Relaxed structures: Ti3IrRhIn3

In Ti3IrRhIn3, one Rh atom in 6 was replaced by Co, Ru or Pt. All runs used one cell of 48 atoms, in which the atoms and the lattice relaxed.

Ti3IrRhIn3 (P3), relaxed in r2SCAN:
{"group": "P3", "cell": {"a": 7.314, "c": 3.044}, "sites": [["In", "3d", 0.4291, 0.3297, 0.4997], ["Ir", "1b", "1/3", "2/3", 0.5003], ["Rh", "1a", 0, 0, 0.5005], ["Ti", "3d", 0.0862, 0.3354, 0]]}

Ti3IrRhIn3 (P3), relaxed in PBEsol:
{"group": "P3", "cell": {"a": 7.275, "c": 3.011}, "sites": [["In", "3d", 0.4287, 0.33, 0.4997], ["Ir", "1b", "1/3", "2/3", 0.5002], ["Rh", "1a", 0, 0, 0.5004], ["Ti", "3d", 0.084, 0.3351, 0.0001]]}

Co substituting for Rh in Ti3IrRhIn3 (P3), 1 in 6, relaxed in r2SCAN:
{"group": "R3", "cell": {"a": 12.632, "c": 18.27}, "sites": [["Co", "3a", 0, 0, 0.9166], ["In", "9b", 0.0753, 0.8253, 0.9166], ["In", "9b", 0.0766, 0.8236, 0.25], ["In", "9b", 0.0772, 0.8237, 0.0836], ["In", "9b", 0.0772, 0.8235, 0.7495], ["In", "9b", 0.0774, 0.8239, 0.4168], ["In", "9b", 0.0776, 0.8237, 0.5832], ["Ir", "9b", 0.0001, 0.3341, 0.4167], ["Ir", "9b", 0.0003, 0.3322, 0.9167], ["Rh", "3a", 0, 0, 0.0846], ["Rh", "3a", 0, 0, 0.2504], ["Rh", "3a", 0, 0, 0.4167], ["Rh", "3a", 0, 0, 0.5832], ["Rh", "3a", 0, 0, 0.7489], ["Ti", "9b", 0.1888, 0.0525, 0.8341], ["Ti", "9b", 0.1888, 0.0526, 0.9992], ["Ti", "9b", 0.1919, 0.4705, 0.8334], ["Ti", "9b", 0.192, 0.4708, 0.3333], ["Ti", "9b", 0.1921, 0.4713, 0], ["Ti", "9b", 0.1923, 0.4714, 0.1667]]}

Co substituting for Rh in Ti3IrRhIn3 (P3), 1 in 6, relaxed in PBEsol:
{"group": "R3", "cell": {"a": 12.565, "c": 18.074}, "sites": [["Co", "3a", 0, 0, 0.9166], ["In", "9b", 0.0757, 0.8255, 0.9166], ["In", "9b", 0.0769, 0.824, 0.2501], ["In", "9b", 0.0775, 0.8241, 0.0836], ["In", "9b", 0.0775, 0.8238, 0.7494], ["In", "9b", 0.0777, 0.8243, 0.4169], ["In", "9b", 0.0779, 0.824, 0.5832], ["Ir", "9b", 0.0001, 0.3342, 0.4167], ["Ir", "9b", 0.0002, 0.3321, 0.9167], ["Rh", "3a", 0, 0, 0.085], ["Rh", "3a", 0, 0, 0.2506], ["Rh", "3a", 0, 0, 0.4167], ["Rh", "3a", 0, 0, 0.583], ["Rh", "3a", 0, 0, 0.7485], ["Ti", "9b", 0.189, 0.0537, 0.8341], ["Ti", "9b", 0.189, 0.0537, 0.9992], ["Ti", "9b", 0.1926, 0.47, 0.8334], ["Ti", "9b", 0.1929, 0.4702, 0.3332], ["Ti", "9b", 0.1929, 0.4707, 0], ["Ti", "9b", 0.1931, 0.4708, 0.1667]]}

Ru substituting for Rh in Ti3IrRhIn3 (P3), 1 in 6, relaxed in r2SCAN:
{"group": "R3", "cell": {"a": 12.664, "c": 18.275}, "sites": [["In", "9b", 0.0766, 0.8239, 0.2499], ["In", "9b", 0.0769, 0.8237, 0.4168], ["In", "9b", 0.0769, 0.8238, 0.0834], ["In", "9b", 0.0769, 0.8241, 0.5833], ["In", "9b", 0.0772, 0.8231, 0.9166], ["In", "9b", 0.0773, 0.8239, 0.7497], ["Ir", "9b", 0.0003, 0.3336, 0.0834], ["Ir", "9b", 0.0003, 0.3335, 0.25], ["Rh", "3a", 0, 0, 0.0842], ["Rh", "3a", 0, 0, 0.2502], ["Rh", "3a", 0, 0, 0.4168], ["Rh", "3a", 0, 0, 0.5834], ["Rh", "3a", 0, 0, 0.7493], ["Ru", "3a", 0, 0, 0.9167], ["Ti", "9b", 0.1914, 0.0531, 0.9991], ["Ti", "9b", 0.1914, 0.0533, 0.8342], ["Ti", "9b", 0.1917, 0.4711, 0.8332], ["Ti", "9b", 0.192, 0.471, 0.3335], ["Ti", "9b", 0.1921, 0.4718, 0], ["Ti", "9b", 0.1924, 0.4719, 0.1667]]}

Ru substituting for Rh in Ti3IrRhIn3 (P3), 1 in 6, relaxed in PBEsol:
{"group": "R3", "cell": {"a": 12.59, "c": 18.097}, "sites": [["In", "9b", 0.0769, 0.8242, 0.25], ["In", "9b", 0.0772, 0.8241, 0.0835], ["In", "9b", 0.0773, 0.824, 0.4168], ["In", "9b", 0.0773, 0.8245, 0.5833], ["In", "9b", 0.0775, 0.8235, 0.9166], ["In", "9b", 0.0776, 0.8243, 0.7496], ["Ir", "9b", 0.0002, 0.3335, 0.0834], ["Ir", "9b", 0.0003, 0.3334, 0.25], ["Rh", "3a", 0, 0, 0.0842], ["Rh", "3a", 0, 0, 0.2502], ["Rh", "3a", 0, 0, 0.4168], ["Rh", "3a", 0, 0, 0.5833], ["Rh", "3a", 0, 0, 0.7491], ["Ru", "3a", 0, 0, 0.9166], ["Ti", "9b", 0.1918, 0.0544, 0.9992], ["Ti", "9b", 0.1918, 0.0546, 0.8342], ["Ti", "9b", 0.1927, 0.4707, 0.8333], ["Ti", "9b", 0.1929, 0.4706, 0.3334], ["Ti", "9b", 0.193, 0.4713, 0], ["Ti", "9b", 0.1933, 0.4714, 0.1667]]}

Pt substituting for Rh in Ti3IrRhIn3 (P3), 1 in 6, relaxed in r2SCAN:
{"group": "R3", "cell": {"a": 12.685, "c": 18.256}, "sites": [["In", "9b", 0.0764, 0.824, 0.7503], ["In", "9b", 0.0765, 0.824, 0.4165], ["In", "9b", 0.0766, 0.8237, 0.5834], ["In", "9b", 0.0767, 0.824, 0.0831], ["In", "9b", 0.0774, 0.8231, 0.9166], ["In", "9b", 0.0775, 0.8245, 0.2499], ["Ir", "9b", 0, 0.3333, 0.9167], ["Ir", "9b", 0.0002, 0.3335, 0.0834], ["Pt", "3a", 0, 0, 0.9168], ["Rh", "3a", 0, 0, 0.0831], ["Rh", "3a", 0, 0, 0.2499], ["Rh", "3a", 0, 0, 0.4167], ["Rh", "3a", 0, 0, 0.5835], ["Rh", "3a", 0, 0, 0.7504], ["Ti", "9b", 0.1906, 0.4683, 0.6674], ["Ti", "9b", 0.1907, 0.4683, 0.4993], ["Ti", "9b", 0.1931, 0.4719, 0.1667], ["Ti", "9b", 0.1933, 0.4722, 0.3333], ["Ti", "9b", 0.1933, 0.472, 0.0001], ["Ti", "9b", 0.1935, 0.4724, 0.8333]]}

Pt substituting for Rh in Ti3IrRhIn3 (P3), 1 in 6, relaxed in PBEsol:
{"group": "R3", "cell": {"a": 12.626, "c": 18.028}, "sites": [["In", "9b", 0.0768, 0.8245, 0.7503], ["In", "9b", 0.0768, 0.8243, 0.4165], ["In", "9b", 0.0768, 0.8241, 0.5834], ["In", "9b", 0.077, 0.8244, 0.0831], ["In", "9b", 0.0777, 0.8234, 0.9166], ["In", "9b", 0.0778, 0.8248, 0.2499], ["Ir", "9b", 0, 0.3335, 0.9167], ["Ir", "9b", 0.0003, 0.3335, 0.0834], ["Pt", "3a", 0, 0, 0.9168], ["Rh", "3a", 0, 0, 0.0828], ["Rh", "3a", 0, 0, 0.2498], ["Rh", "3a", 0, 0, 0.4167], ["Rh", "3a", 0, 0, 0.5836], ["Rh", "3a", 0, 0, 0.7507], ["Ti", "9b", 0.1915, 0.4675, 0.6674], ["Ti", "9b", 0.1915, 0.4675, 0.4993], ["Ti", "9b", 0.194, 0.4713, 0.1667], ["Ti", "9b", 0.1941, 0.4716, 0.3334], ["Ti", "9b", 0.1943, 0.4715, 0], ["Ti", "9b", 0.1943, 0.4718, 0.8332]]}
